Relaxed structures: Cs2KTbCl6

The K and Tb atoms of Cs2KTbCl6 were arranged in different patterns on the sites that they share. All patterns used one cell of 20 atoms with 4 of these sites, and the atoms and the lattice relaxed.

Cs2KTbCl6 (Fm-3m), spin-polarized, relaxed in PBEsol (our DFT code):
{"group": "Fm-3m", "cell": {"a": 11.11}, "sites": [["Cl", "24e", 0, 0, 0.2647], ["Cs", "8c", 0.25, 0.25, 0.25], ["K", "4a", 0, 0, 0], ["Tb", "4b", 0, 0, 0.5]]}

Cs2KTbCl6 (Fm-3m), spin-polarized, relaxed in r2SCAN (VASP):
{"group": "Fm-3m", "cell": {"a": 11.204}, "sites": [["Cl", "24e", 0, 0, 0.2647], ["Cs", "8c", 0.25, 0.25, 0.25], ["K", "4a", 0, 0, 0], ["Tb", "4b", 0, 0, 0.5]]}

Cs2KTbCl6 (P4/mmm), P4/mmm order with 67% unlike pairs, spin-polarized, relaxed in PBEsol (our DFT code):
{"group": "P4/mmm", "cell": {"a": 7.869, "c": 5.539}, "sites": [["Cl", "1a", 0, 0, 0], ["Cl", "1c", 0.5, 0.5, 0], ["Cl", "4k", 0.2687, 0.2687, 0.5], ["Cs", "2f", 0, 0.5, 0], ["K", "1b", 0, 0, 0.5], ["Tb", "1d", 0.5, 0.5, 0.5]]}
